Relaxed structures: HfSnO4

One point defect at a time was put into strained HfSnO4: O vacancy (next to 1 Hf and 2 Sn); Sn vacancy; Hf-on-Sn antisite. The perfect cell has 24 atoms. Its lattice was held, and the atoms relaxed.

A neutral O vacancy (next to 1 Hf and 2 Sn) in HfSnO4 (Cmmm), under +1.6% of biaxial strain in the (100) plane ({110} on the underlying tetragonal axes), 24-atom cell, relaxed in PBE (VASP):
{"group": "Imm2", "cell": {"a": 6.801, "b": 13.097, "c": 7.008}, "sites": [["Hf", "2a", 0, 0, 0.4931], ["Hf", "2b", 0, 0.5, 0.5235], ["Hf", "4d", 0, 0.2495, 0.5022], ["O", "2a", 0, 0, 0.1902], ["O", "2a", 0, 0, 0.8], ["O", "2b", 0, 0.5, 0.8], ["O", "4d", 0, 0.2443, 0.1976], ["O", "4d", 0, 0.2541, 0.807], ["O", "8e", 0.1901, 0.1249, 0.5027], ["O", "8e", 0.1908, 0.377, 0.4886], ["Sn", "4d", 0, 0.1252, 0.993], ["Sn", "4d", 0, 0.3772, 0.0172]]}

A neutral Sn vacancy in HfSnO4 (Cmmm), under +1.6% of biaxial strain in the (100) plane ({110} on the underlying tetragonal axes), 24-atom cell, spin-polarized, relaxed in PBE (VASP):
{"group": "P-1", "cell": {"a": 6.801, "b": 7.008, "c": 8.168, "alpha": 115.4, "beta": 114.6, "gamma": 90.0}, "sites": [["Hf", "2i", 0.1282, 0.1581, 0.2439], ["Hf", "2i", 0.3755, 0.3746, 0.7462], ["O", "2i", 0.0562, 0.2371, 0.4905], ["O", "2i", 0.1256, 0.8884, 0.3042], ["O", "2i", 0.1327, 0.4543, 0.2826], ["O", "2i", 0.1921, 0.9953, 0.9987], ["O", "2i", 0.3266, 0.4996, 0.9996], ["O", "2i", 0.3758, 0.6825, 0.7523], ["O", "2i", 0.3831, 0.0751, 0.7562], ["O", "2i", 0.4468, 0.2546, 0.4989], ["Sn", "1d", 0.5, 0, 0], ["Sn", "2i", 0.2512, 0.7611, 0.5064]]}

A neutral Hf-on-Sn antisite in HfSnO4 (Cmmm), under +1.6% of biaxial strain in the (100) plane ({110} on the underlying tetragonal axes), 24-atom cell, relaxed in PBE (VASP):
{"group": "Immm", "cell": {"a": 6.801, "b": 7.008, "c": 13.097}, "sites": [["Hf", "2b", 0, 0.5, 0.5], ["Hf", "4i", 0, 0, 0.1242], ["Hf", "4i", 0, 0, 0.3744], ["O", "4e", 0.193, 0, 0], ["O", "4f", 0.1922, 0, 0.5], ["O", "8l", 0, 0.3044, 0.1246], ["O", "8l", 0, 0.305, 0.3755], ["O", "8m", 0.1928, 0, 0.2497], ["Sn", "2d", 0, 0.5, 0], ["Sn", "4j", 0, 0.5, 0.2498]]}
